Tetragonal Ba2CaSn3O9 from first principles

This crystal was built from Ba2CaTi3O9 (P4/mmm; itself made from BaTiO3 by substitution) by replacing Ti by Sn.

How was it computed?
Structure relaxed by PBE in the program VASP. Relaxed separately: the machine-learned potential MACE-MPA-0.

Computing times, on virtual CPUs of a shared server
Method | k-points | One run
PBE (VASP) | 7×7×2 | 6.2 min on 1 CPU
MACE-MPA-0 | n/a | under 1 s on 1 CPU
One run is the wall time to compute the 15-atom cell from scratch, at fixed geometry with those k-points, plus any analysis of its bands, orbitals and charges, which differs between methods.

A machine-learned potential finds that this structure, once disturbed, distorts and gains at least 16 meV per atom.

What does the calculation predict?
Property | Method and value
Band gap (eV) | PBE gives 0.63
Formation energy (eV/atom) | PBE gives −2.136, MACE-MPA-0 gives −2.297
Volume per atom (Å³) | PBE gives 14.27, MACE-MPA-0 gives 14.24
Bulk modulus (GPa) | MACE-MPA-0 gives 139
Harmonic-mean electron mass (m_e) | PBE gives 0.155

In PBE the gap is indirect; the valence edge is mainly O p; the conduction edge is mainly Sn s and O s. Local-orbital LDA in the program SIESTA disagrees on the band gap, giving 0.23 eV.

What is known of its stability?
At 0 K, MACE-MPA-0 finds it unstable, with imaginary vibration at the zone centre (down to 126i cm⁻¹).

Where are the atoms?
The crystal is tetragonal (P4/mmm). Its primitive cell in extended XYZ format, in Å:
15
Lattice="-4.1483 0 0 0 -4.1483 0 0 0 12.4368" pbc="T T T"
O -2.074 0 8.173
O 0 -2.074 8.173
O 0 0 10.335
O -2.074 0 0
O 0 -2.074 0
O 0 0 2.102
O -2.074 0 4.264
O 0 -2.074 4.264
O 0 0 6.218
Ca -2.074 -2.074 6.218
Sn 0 0 8.234
Sn 0 0 0
Sn 0 0 4.203
Ba -2.074 -2.074 10.316
Ba -2.074 -2.074 2.121

Sn has 6 O at 2.02 to 2.10 Å.